Relaxed structures: PbSnTe2

In PbSnTe2, every Te atom was replaced by S or Se. Each began in the structure of PbSnTe2, and the atoms and the lattice relaxed within its symmetry.

PbSnTe2 (P-1), relaxed in r2SCAN+rVV10 (VASP):
{"group": "P-1", "cell": {"a": 8.127, "b": 8.13, "c": 9.061, "alpha": 105.99, "beta": 106.38, "gamma": 101.55}, "sites": [["Pb", "2i", 0.2496, 0.502, 0.188], ["Pb", "2i", 0.2512, 0.9928, 0.0592], ["Sn", "2i", 0.2405, 0.5078, 0.6905], ["Sn", "2i", 0.2595, 0.9954, 0.5625], ["Te", "2i", 0.0087, 0.74, 0.1937], ["Te", "2i", 0.0104, 0.7391, 0.6799], ["Te", "2i", 0.4901, 0.7628, 0.5642], ["Te", "2i", 0.4919, 0.7575, 0.0621]]}

PbSnS2 (P-1), relaxed in r2SCAN+rVV10 (VASP):
{"group": "P-1", "cell": {"a": 7.365, "b": 7.508, "c": 8.356, "alpha": 108.95, "beta": 103.72, "gamma": 102.87}, "sites": [["Pb", "2i", 0.005, 0.7682, 0.725], ["Pb", "2i", 0.498, 0.7471, 0.5251], ["S", "2i", 0.2182, 0.5248, 0.1741], ["S", "2i", 0.2311, 0.5214, 0.6895], ["S", "2i", 0.2609, 0.9713, 0.5613], ["S", "2i", 0.2866, 0.9855, 0.0723], ["Sn", "2i", 0.0103, 0.2626, 0.7838], ["Sn", "2i", 0.4992, 0.7492, 0.0298]]}

PbSnSe2 (P-1), relaxed in r2SCAN+rVV10 (VASP):
{"group": "P-1", "cell": {"a": 7.623, "b": 7.721, "c": 8.622, "alpha": 108.29, "beta": 104.44, "gamma": 102.05}, "sites": [["Pb", "2i", 0.0032, 0.7625, 0.7135], ["Pb", "2i", 0.4964, 0.7483, 0.5361], ["Se", "2i", 0.2262, 0.5187, 0.1755], ["Se", "2i", 0.2347, 0.5161, 0.6883], ["Se", "2i", 0.2593, 0.9811, 0.5636], ["Se", "2i", 0.2779, 0.9874, 0.0708], ["Sn", "2i", 0.006, 0.2613, 0.7908], ["Sn", "2i", 0.4999, 0.752, 0.0399]]}
